Tetragonal ScCuOSe from first principles

ScCuOSe was derived from ScCuOS (P4/nmm) by replacing S by Se.

How was it computed?
r2SCAN: meta-GGA DFT (VASP), gave the structure
HSE06: hybrid DFT (VASP), relaxed for itself
PBEsol: plane-wave DFT (VASP), relaxed for itself

Computing times, on virtual CPUs of a shared Intel Xeon server
Method | k-points | One run
r2SCAN (VASP) | 7×7×3 | 3.7 min on 1 CPU
PBEsol (VASP) | 7×7×3 | 60 s on 1 CPU
LAK (VASP) | 7×7×3 | 6.5 min on 1 CPU
SCAN+rVV10 (VASP) | 7×7×3 | 3.5 min on 2 CPUs
DD-RSH-CAM (VASP) | 4×4×2 | 10 min on 4 CPUs
HSE06 (VASP) | 4×4×2 | 6.1 min on 16 CPUs
One run is the wall time to compute the 8-atom cell from scratch, at fixed geometry with those k-points, plus any analysis of its bands, orbitals and charges, which differs between methods. One run of DD-RSH-CAM (VASP) leaves out the run for its permittivity. Semilocal runs correct the energies, forces and stresses of HSE06 (VASP) for a coarse k-mesh, and a single run's time leaves them out.

For the thermal conductivity, force constants were fitted to randomly displaced supercells, with k-meshes of their own, for the phonons' Boltzmann equation with three-phonon, four-phonon and isotope scattering. The crystal is perfect, ordered and at its 0 K volume, and conduction and scattering by electrons are left out. With r2SCAN or PBEsol, half of about 90 measured crystals came within a fifth and nine in ten within a factor of 2, not counting the softest and most anharmonic, for which no value is given. Heat that tunnels between modes is added, by Wigner's formula. Where no program gave Born charges under r2SCAN, PBEsol's were used, which in eleven tests changed a value by up to 4%. The HSE06 k-mesh is coarse, which can put its gap about 0.05 eV off.

Where are the atoms?
The crystal is tetragonal, P4/nmm (No. 129, origin choice 1), with a = 3.687 Å, c = 8.714 Å. Its sites are O 2b (0, 0, 1/2); Se 2c (0, 1/2, 0.194); Sc 2c (1/2, 0, 0.384); Cu 2a (0, 0, 0).

What does the calculation predict?
Property | r2SCAN | HSE06 | PBEsol
Band gap (eV) | 1.53 | 2.30 | 1.27
Formation energy (eV/atom) | −2.037 | −2.035 | −1.889
Volume per atom (Å³) | 14.81 | 14.86 | 14.39
Mean lattice thermal conductivity at 300 K (W/(m K)) | 2.79 | n/a | 2.82

In r2SCAN the gap is indirect; the valence edge is mainly Cu d and Se p; the conduction edge is mainly Sc d.

What is known of its stability?
At 0 K, r2SCAN finds no imaginary vibration at the zone centre.